Relaxed structures: Zn3In2S6

In Zn3In2S6, one Zn atom in 9 (site 3 of 3) was replaced by Li, Al or Cu. All runs used one cell of 33 atoms, in which the atoms and the lattice relaxed.

Zn3In2S6 (P3m1), relaxed in r2SCAN+D3(BJ) (VASP):
{"group": "P3m1", "cell": {"a": 3.857, "c": 18.133}, "sites": [["In", "1a", 0, 0, 0.4264], ["In", "1b", "1/3", "2/3", 0.0372], ["S", "1b", "1/3", "2/3", 0.1757], ["S", "1b", "1/3", "2/3", 0.4988], ["S", "1b", "1/3", "2/3", 0.8375], ["S", "1c", "2/3", "1/3", 0.3455], ["S", "1c", "2/3", "1/3", 0.6661], ["S", "1c", "2/3", "1/3", 0.982], ["Zn", "1b", "1/3", "2/3", 0.6333], ["Zn", "1c", "2/3", "1/3", 0.2219], ["Zn", "1c", "2/3", "1/3", 0.8]]}

Li substituting for Zn (site 3 of 3) in Zn3In2S6 (P3m1), 1 in 9, relaxed in r2SCAN+D3(BJ) (VASP):
{"group": "P31m", "cell": {"a": 6.643, "c": 18.387}, "sites": [["In", "3c", 0, 0.3365, 0.047], ["In", "3c", 0, 0.6727, 0.4241], ["Li", "1a", 0, 0, 0.2222], ["S", "1a", 0, 0, 0.3481], ["S", "1a", 0, 0, 0.6641], ["S", "1a", 0, 0, 0.9895], ["S", "2b", "1/3", "2/3", 0.3467], ["S", "2b", "1/3", "2/3", 0.6649], ["S", "2b", "1/3", "2/3", 0.9865], ["S", "3c", 0, 0.3331, 0.8321], ["S", "3c", 0, 0.3382, 0.4992], ["S", "3c", 0, 0.3398, 0.1791], ["Zn", "1a", 0, 0, 0.7939], ["Zn", "2b", "1/3", "2/3", 0.2233], ["Zn", "2b", "1/3", "2/3", 0.794], ["Zn", "3c", 0, 0.3342, 0.6266]]}

Li substituting for Zn (site 3 of 3) in Zn3In2S6 (P3m1), 1 in 9, relaxed in rev-vdW-DF2 (VASP):
{"group": "P31m", "cell": {"a": 6.69, "c": 18.528}, "sites": [["In", "3c", 0, 0.3363, 0.047], ["In", "3c", 0, 0.6728, 0.4238], ["Li", "1a", 0, 0, 0.2224], ["S", "1a", 0, 0, 0.348], ["S", "1a", 0, 0, 0.6643], ["S", "1a", 0, 0, 0.9882], ["S", "2b", "1/3", "2/3", 0.3466], ["S", "2b", "1/3", "2/3", 0.6653], ["S", "2b", "1/3", "2/3", 0.9856], ["S", "3c", 0, 0.3329, 0.8338], ["S", "3c", 0, 0.338, 0.1794], ["S", "3c", 0, 0.3383, 0.4988], ["Zn", "1a", 0, 0, 0.794], ["Zn", "2b", "1/3", "2/3", 0.2229], ["Zn", "2b", "1/3", "2/3", 0.7946], ["Zn", "3c", 0, 0.3343, 0.626]]}

Al substituting for Zn (site 3 of 3) in Zn3In2S6 (P3m1), 1 in 9, spin-polarized, relaxed in r2SCAN+D3(BJ) (VASP):
{"group": "P31m", "cell": {"a": 6.669, "c": 18.377}, "sites": [["Al", "1a", 0, 0, 0.2251], ["In", "3c", 0, 0.3334, 0.0346], ["In", "3c", 0, 0.6624, 0.429], ["S", "1a", 0, 0, 0.3438], ["S", "1a", 0, 0, 0.6656], ["S", "1a", 0, 0, 0.9782], ["S", "2b", "1/3", "2/3", 0.3482], ["S", "2b", "1/3", "2/3", 0.6646], ["S", "2b", "1/3", "2/3", 0.9779], ["S", "3c", 0, 0.3236, 0.1796], ["S", "3c", 0, 0.3296, 0.4998], ["S", "3c", 0, 0.3336, 0.834], ["Zn", "1a", 0, 0, 0.7983], ["Zn", "2b", "1/3", "2/3", 0.2268], ["Zn", "2b", "1/3", "2/3", 0.798], ["Zn", "3c", 0, 0.3324, 0.6335]]}

Al substituting for Zn (site 3 of 3) in Zn3In2S6 (P3m1), 1 in 9, spin-polarized, relaxed in rev-vdW-DF2 (VASP):
{"group": "P31m", "cell": {"a": 6.711, "c": 18.561}, "sites": [["Al", "1a", 0, 0, 0.2255], ["In", "3c", 0, 0.3338, 0.0345], ["In", "3c", 0, 0.6625, 0.4287], ["S", "1a", 0, 0, 0.3442], ["S", "1a", 0, 0, 0.6666], ["S", "1a", 0, 0, 0.9765], ["S", "2b", "1/3", "2/3", 0.3485], ["S", "2b", "1/3", "2/3", 0.6653], ["S", "2b", "1/3", "2/3", 0.9755], ["S", "3c", 0, 0.3235, 0.18], ["S", "3c", 0, 0.3297, 0.4999], ["S", "3c", 0, 0.3341, 0.8355], ["Zn", "1a", 0, 0, 0.7991], ["Zn", "2b", "1/3", "2/3", 0.227], ["Zn", "2b", "1/3", "2/3", 0.7979], ["Zn", "3c", 0, 0.3324, 0.6324]]}

Cu substituting for Zn (site 3 of 3) in Zn3In2S6 (P3m1), 1 in 9, relaxed in r2SCAN+D3(BJ) (VASP):
{"group": "P31m", "cell": {"a": 6.626, "c": 18.359}, "sites": [["Cu", "1a", 0, 0, 0.2245], ["In", "3c", 0, 0.3346, 0.0479], ["In", "3c", 0, 0.6711, 0.4232], ["S", "1a", 0, 0, 0.3455], ["S", "1a", 0, 0, 0.664], ["S", "1a", 0, 0, 0.9888], ["S", "2b", "1/3", "2/3", 0.3458], ["S", "2b", "1/3", "2/3", 0.6643], ["S", "2b", "1/3", "2/3", 0.9876], ["S", "3c", 0, 0.3286, 0.181], ["S", "3c", 0, 0.3333, 0.8327], ["S", "3c", 0, 0.3364, 0.4982], ["Zn", "1a", 0, 0, 0.794], ["Zn", "2b", "1/3", "2/3", 0.2227], ["Zn", "2b", "1/3", "2/3", 0.794], ["Zn", "3c", 0, 0.3337, 0.6261]]}

Cu substituting for Zn (site 3 of 3) in Zn3In2S6 (P3m1), 1 in 9, relaxed in rev-vdW-DF2 (VASP):
{"group": "P31m", "cell": {"a": 6.677, "c": 18.493}, "sites": [["Cu", "1a", 0, 0, 0.2247], ["In", "3c", 0, 0.3345, 0.0476], ["In", "3c", 0, 0.6709, 0.423], ["S", "1a", 0, 0, 0.3456], ["S", "1a", 0, 0, 0.6643], ["S", "1a", 0, 0, 0.9875], ["S", "2b", "1/3", "2/3", 0.3457], ["S", "2b", "1/3", "2/3", 0.6649], ["S", "2b", "1/3", "2/3", 0.9863], ["S", "3c", 0, 0.3274, 0.181], ["S", "3c", 0, 0.3332, 0.8343], ["S", "3c", 0, 0.3365, 0.498], ["Zn", "1a", 0, 0, 0.7944], ["Zn", "2b", "1/3", "2/3", 0.2221], ["Zn", "2b", "1/3", "2/3", 0.7947], ["Zn", "3c", 0, 0.3337, 0.6259]]}
